Relaxed structures: Sc3Ga2N5

The outermost plane of N on both faces of a (001) film of Sc3Ga2N5 was replaced by P, As or Sb. The film has 10 atoms in its cell. They relaxed, at the in-plane lattice that an earlier step gave it.

A (001) film of Sc3Ga2N5, about 8 Å thick ({110} on the underlying cubic axes), relaxed in PBEsol (our DFT code):
10
Lattice="4.4403 0 0 0 3.094 0 0 0 19.1215" pbc="T T F"
N 0 1.547 6.576
Sc 2.22 1.547 6.602
Ga 0 0 7.901
N 2.22 0 7.972
N 0 1.547 9.561
Sc 2.22 1.547 9.561
N 2.22 0 11.149
Ga 0 0 11.221
N 0 1.547 12.546
Sc 2.22 1.547 12.519

A (001) film of Sc3Ga2N5, about 8 Å thick ({110} on the underlying cubic axes), relaxed in r2SCAN (our DFT code):
10
Lattice="4.4403 0 0 0 3.094 0 0 0 19.1215" pbc="T T F"
N 0 1.547 6.573
Sc 2.22 1.547 6.585
Ga 0 0 7.893
N 2.22 0 7.961
N 0 1.547 9.561
Sc 2.22 1.547 9.561
Ga 0 0 11.228
N 2.22 0 11.16
N 0 1.547 12.549
Sc 2.22 1.547 12.537

A (001) film of Sc3Ga2N5, about 8 Å thick ({110} on the underlying cubic axes), relaxed in optB88-vdW (CP2K):
10
Lattice="4.4403 0 0 0 3.094 0 0 0 19.1215" pbc="T T F"
N 0 1.547 6.513
Sc 2.22 1.547 6.555
Ga 0 0 7.882
N 2.22 0 7.953
N 0 1.547 9.561
Sc 2.22 1.547 9.561
Ga 0 0 11.239
N 2.22 0 11.168
N 0 1.547 12.608
Sc 2.22 1.547 12.566

A (001) film of Sc3Ga2N5, about 8 Å thick ({110} on the underlying cubic axes), with P for the outermost N, relaxed in PBEsol (our DFT code):
10
Lattice="4.4403 0 0 0 3.094 0 0 0 18.9707" pbc="T T F"
P 0 1.547 5.493
Sc 2.22 1.547 6.496
Ga 0 0 7.933
N 2.22 0 7.907
N 0 1.547 9.485
Sc 2.22 1.547 9.485
Ga 0 0 11.037
N 2.22 0 11.064
Sc 2.22 1.547 12.475
P 0 1.547 13.478

A (001) film of Sc3Ga2N5, about 8 Å thick ({110} on the underlying cubic axes), with P for the outermost N, relaxed in r2SCAN (our DFT code):
10
Lattice="4.4403 0 0 0 3.094 0 0 0 18.9707" pbc="T T F"
P 0 1.547 5.447
Sc 2.22 1.547 6.463
Ga 0 0 7.935
N 2.22 0 7.894
N 0 1.547 9.485
Sc 2.22 1.547 9.485
Ga 0 0 11.036
N 2.22 0 11.077
Sc 2.22 1.547 12.508
P 0 1.547 13.524

A (001) film of Sc3Ga2N5, about 8 Å thick ({110} on the underlying cubic axes), with P for the outermost N, relaxed in optB88-vdW (CP2K):
10
Lattice="4.4403 0 0 0 3.094 0 0 0 18.9707" pbc="T T F"
P 0 1.547 5.348
Sc 2.22 1.547 6.424
Ga 0 0 7.904
N 2.22 0 7.869
N 0 1.547 9.485
Sc 2.22 1.547 9.485
Ga 0 0 11.067
N 2.22 0 11.102
Sc 2.22 1.547 12.546
P 0 1.547 13.622

A (001) film of Sc3Ga2N5, about 8 Å thick ({110} on the underlying cubic axes), with As for the outermost N, relaxed in PBEsol (our DFT code):
10
Lattice="4.4403 0 0 0 3.094 0 0 0 18.9707" pbc="T T F"
As 0 1.547 5.29
Sc 2.22 1.547 6.486
Ga 0 0 7.938
N 2.22 0 7.901
N 0 1.547 9.485
Sc 2.22 1.547 9.485
Ga 0 0 11.033
N 2.22 0 11.069
Sc 2.22 1.547 12.484
As 0 1.547 13.681

A (001) film of Sc3Ga2N5, about 8 Å thick ({110} on the underlying cubic axes), with As for the outermost N, relaxed in r2SCAN (our DFT code):
10
Lattice="4.4403 0 0 0 3.094 0 0 0 18.9707" pbc="T T F"
As 0 1.547 5.238
Sc 2.22 1.547 6.45
Ga 0 0 7.937
N 2.22 0 7.886
N 0 1.547 9.485
Sc 2.22 1.547 9.485
Ga 0 0 11.033
N 2.22 0 11.085
Sc 2.22 1.547 12.521
As 0 1.547 13.733

A (001) film of Sc3Ga2N5, about 8 Å thick ({110} on the underlying cubic axes), with As for the outermost N, relaxed in optB88-vdW (CP2K):
10
Lattice="4.4403 0 0 0 3.094 0 0 0 18.9707" pbc="T T F"
As 0 1.547 5.149
Sc 2.22 1.547 6.417
Ga 0 0 7.903
N 2.22 0 7.865
N 0 1.547 9.485
Sc 2.22 1.547 9.485
Ga 0 0 11.068
N 2.22 0 11.106
Sc 2.22 1.547 12.554
As 0 1.547 13.822

A (001) film of Sc3Ga2N5, about 8 Å thick ({110} on the underlying cubic axes), with Sb for the outermost N, relaxed in PBEsol (our DFT code):
10
Lattice="4.4403 0 0 0 3.094 0 0 0 18.9707" pbc="T T F"
Sb 0 1.547 4.678
Sc 2.22 1.547 6.453
N 2.22 0 7.871
Ga 0 0 7.958
N 0 1.547 9.485
Sc 2.22 1.547 9.485
Ga 0 0 11.013
N 2.22 0 11.1
Sc 2.22 1.547 12.518
Sb 0 1.547 14.292

A (001) film of Sc3Ga2N5, about 8 Å thick ({110} on the underlying cubic axes), with Sb for the outermost N, relaxed in r2SCAN (our DFT code):
10
Lattice="4.4403 0 0 0 3.094 0 0 0 18.9707" pbc="T T F"
Sb 0 1.547 4.583
Sc 2.22 1.547 6.407
N 2.22 0 7.854
Ga 0 0 7.951
N 0 1.547 9.485
Sc 2.22 1.547 9.485
Ga 0 0 11.019
N 2.22 0 11.117
Sc 2.22 1.547 12.563
Sb 0 1.547 14.388

A (001) film of Sc3Ga2N5, about 8 Å thick ({110} on the underlying cubic axes), with Sb for the outermost N, relaxed in optB88-vdW (CP2K):
10
Lattice="4.4403 0 0 0 3.094 0 0 0 18.9707" pbc="T T F"
Sb 0 1.547 4.507
Sc 2.22 1.547 6.383
N 2.22 0 7.829
Ga 0 0 7.917
N 0 1.547 9.485
Sc 2.22 1.547 9.485
Ga 0 0 11.053
N 2.22 0 11.142
Sc 2.22 1.547 12.588
Sb 0 1.547 14.463
